Crystal record: Fe4Pt2Pd2GaSi2Ge (I4mm)

This crystal was derived from Fe2PtPdSi2 (P4mm) by making a 1 + 1 superlattice of Si and Ge (001) planes, then replacing 50% of the Ge by Ga in an ordered pattern.

We optimised the atoms and lattice with plane-wave r2SCAN in VASP, keeping the symmetry. For comparison we relaxed it with PBEsol (VASP) and the machine-learned potential SevenNet-0.

Computing times, on virtual CPUs of a shared AMD EPYC server
Method | k-points | One run
r2SCAN (VASP) | 6×6×6 | not given
r2SCAN (GPAW) | 6×6×6 | 7.9 min on 8 CPUs
PBEsol (VASP) | 6×6×6 | not given
LAK (VASP) | 6×6×6 | not given
SCAN+rVV10 (VASP) | 6×6×6 | not given
SevenNet-0 | n/a | under 1 s on 1 CPU
PBEsol+DMFT (w2dynamics) | 8×8×8 | not given
One run is the wall time to compute the 12-atom cell from scratch, at fixed geometry with those k-points, plus any analysis of its bands, orbitals and charges, which differs between methods. DMFT's k-points and times are for primitive cells, which can have fewer atoms, and one run covers its bands and all the iterations of its loop.

r2SCAN tends to overstate a metal's moments. Bulk Fe4Pt2Pd2GaSi2Ge was computed with parallel spins. At its relaxed geometry under PBEsol, one antiparallel start ends about 340 meV per magnetic atom higher, and no other order was tried. That test may not hold for r2SCAN, which finds much larger moments.

Property | Method and value
Formation energy (eV/atom) | r2SCAN gives −0.321, PBEsol gives −0.393, SevenNet-0 gives −0.443
Spin moment per atom (μB) | r2SCAN gives 0.75, PBEsol gives 0.66
Volume per atom (Å³) | r2SCAN gives 13.58, PBEsol gives 13.20, SevenNet-0 gives 13.23
Bulk modulus (GPa) | SevenNet-0 gives 195

It has no band gap in r2SCAN. Dynamical mean-field theory (PBEsol+DMFT in w2dynamics; U = 6.6 eV and J = 0.82 eV on Fe d; U = 5.1 eV and J = 0.7 eV on Pd d) describes the paramagnet at 600 K. Such results depend on U and J. The paramagnet is a bad metal, in which d electrons of Fe scatter too strongly to form quasiparticles, so it has no mass enhancement. It has unscreened d moments of up to 1.7 μB.

At 0 K, SevenNet-0 finds no imaginary vibration in a supercell of 48 atoms.

The crystal is tetragonal (I4mm). Its primitive cell in extended XYZ format, in Å:
12
Lattice="-3.5828 3.5828 0 -3.5828 -3.5828 0 3.5828 0 6.3499" pbc="T T T"
Ga 0 0 4.6
Ge -3.583 0 4.783
Si -1.791 -1.791 1.654
Si -1.791 1.791 1.654
Fe -5.311 0 0.053
Fe -1.854 0 0.053
Fe -3.583 -1.728 0.053
Fe -3.583 1.728 0.053
Pd 0 0 2.158
Pd -3.583 0 2.305
Pt -1.791 -1.791 4.04
Pt -1.791 1.791 4.04